Relaxed structures: Mn2Au4Pd3

In Mn2Au4Pd3, a fraction x of the Mn atoms was replaced by Fe. Every composition used one cell of 9 atoms with 2 of these sites, and the atoms and the lattice relaxed.

Mn2Au4Pd3 (C2/m), spin-polarized, not the ground state, relaxed in r2SCAN+rVV10:
{"group": "C2/m", "cell": {"a": 8.949, "b": 3.993, "c": 8.411, "beta": 108.73}, "sites": [["Au", "4i", 0.003, 0, 0.3331], ["Au", "4i", 0.166, 0.5, 0.8905], ["Mn", "4i", 0.1698, 0.5, 0.2292], ["Pd", "2a", 0, 0, 0], ["Pd", "4i", 0.1679, 0.5, 0.5565]]}

Mn2Au4Pd3 (C2/m), spin-polarized, not the ground state, relaxed in HSE03:
{"group": "C2/m", "cell": {"a": 9.085, "b": 4.046, "c": 8.484, "beta": 109.31}, "sites": [["Au", "4i", 0.0024, 0, 0.3341], ["Au", "4i", 0.1655, 0.5, 0.8913], ["Mn", "4i", 0.1696, 0.5, 0.2304], ["Pd", "2a", 0, 0, 0], ["Pd", "4i", 0.1678, 0.5, 0.557]]}

MnFeAu4Pd3 (Cm), spin-polarized, relaxed in PBEsol:
{"group": "Cm", "cell": {"a": 8.867, "b": 3.919, "c": 8.361, "beta": 108.98}, "sites": [["Au", "2a", 0.0012, 0, 0.3309], ["Au", "2a", 0.1678, 0.5, 0.8911], ["Au", "2a", 0.3353, 0, 0.1108], ["Au", "2a", 0.4961, 0.5, 0.6672], ["Fe", "2a", 0.1708, 0.5, 0.2317], ["Mn", "2a", 0.3302, 0, 0.7705], ["Pd", "2a", 0.0038, 0, 0.0029], ["Pd", "2a", 0.1678, 0.5, 0.5555], ["Pd", "2a", 0.327, 0, 0.4394]]}

MnFeAu4Pd3 (Cm), spin-polarized, relaxed in r2SCAN+rVV10:
{"group": "Cm", "cell": {"a": 8.941, "b": 3.948, "c": 8.398, "beta": 109.02}, "sites": [["Au", "2a", 0.0006, 0, 0.3314], ["Au", "2a", 0.1685, 0.5, 0.8918], ["Au", "2a", 0.3367, 0, 0.1105], ["Au", "2a", 0.4952, 0.5, 0.6668], ["Fe", "2a", 0.1712, 0.5, 0.2323], ["Mn", "2a", 0.3297, 0, 0.77], ["Pd", "2a", 0.0059, 0, 0.004], ["Pd", "2a", 0.1665, 0.5, 0.5552], ["Pd", "2a", 0.3257, 0, 0.4381]]}

MnFeAu4Pd3 (Cm), spin-polarized, relaxed in HSE06:
{"group": "Cm", "cell": {"a": 9.078, "b": 4.017, "c": 8.437, "beta": 109.02}, "sites": [["Au", "2a", 0.0026, 0, 0.3328], ["Au", "2a", 0.1649, 0.5, 0.8929], ["Au", "2a", 0.334, 0, 0.1091], ["Au", "2a", 0.4979, 0.5, 0.6654], ["Fe", "2a", 0.1705, 0.5, 0.2327], ["Mn", "2a", 0.3303, 0, 0.7694], ["Pd", "2a", 0.0009, 0, 0.0019], ["Pd", "2a", 0.1678, 0.5, 0.5547], ["Pd", "2a", 0.331, 0, 0.4411]]}

MnFeAu4Pd3 (Cm), spin-polarized, relaxed in HSE03:
{"group": "Cm", "cell": {"a": 9.084, "b": 4.019, "c": 8.442, "beta": 109.04}, "sites": [["Au", "2a", 0.0027, 0, 0.3328], ["Au", "2a", 0.165, 0.5, 0.8929], ["Au", "2a", 0.3341, 0, 0.1092], ["Au", "2a", 0.4976, 0.5, 0.6654], ["Fe", "2a", 0.1705, 0.5, 0.2325], ["Mn", "2a", 0.3303, 0, 0.7696], ["Pd", "2a", 0.0011, 0, 0.002], ["Pd", "2a", 0.1678, 0.5, 0.5547], ["Pd", "2a", 0.3309, 0, 0.441]]}

Fe2Au4Pd3 (C2/m), spin-polarized, relaxed in PBEsol:
{"group": "C2/m", "cell": {"a": 8.829, "b": 3.896, "c": 8.336, "beta": 108.57}, "sites": [["Au", "4i", 0.0022, 0, 0.3313], ["Au", "4i", 0.1668, 0.5, 0.8898], ["Fe", "4i", 0.1709, 0.5, 0.2318], ["Pd", "2a", 0, 0, 0], ["Pd", "4i", 0.1716, 0.5, 0.5583]]}

Fe2Au4Pd3 (C2/m), spin-polarized, relaxed in r2SCAN+rVV10:
{"group": "C2/m", "cell": {"a": 8.931, "b": 3.895, "c": 8.394, "beta": 108.78}, "sites": [["Au", "4i", 0.0032, 0, 0.3318], ["Au", "4i", 0.1669, 0.5, 0.89], ["Fe", "4i", 0.1713, 0.5, 0.232], ["Pd", "2a", 0, 0, 0], ["Pd", "4i", 0.1718, 0.5, 0.5594]]}

Fe2Au4Pd3 (C2/m), spin-polarized, relaxed in HSE06 (doubtful: the run may have ended in a false, metastable or unconverged electronic or spin state):
{"group": "C2/m", "cell": {"a": 9.02, "b": 3.985, "c": 8.413, "beta": 107.82}, "sites": [["Au", "4i", 0.0024, 0, 0.3327], ["Au", "4i", 0.1664, 0.5, 0.8918], ["Fe", "4i", 0.1705, 0.5, 0.2329], ["Pd", "2a", 0, 0, 0], ["Pd", "4i", 0.1688, 0.5, 0.5566]]}

Fe2Au4Pd3 (C2/m), spin-polarized, relaxed in HSE03 (doubtful: the run may have ended in a false, metastable or unconverged electronic or spin state):
{"group": "C2/m", "cell": {"a": 9.099, "b": 3.998, "c": 8.401, "beta": 109.37}, "sites": [["Au", "4i", 0.0028, 0, 0.3333], ["Au", "4i", 0.1656, 0.5, 0.8918], ["Fe", "4i", 0.1705, 0.5, 0.2316], ["Pd", "2a", 0, 0, 0], ["Pd", "4i", 0.1693, 0.5, 0.5568]]}
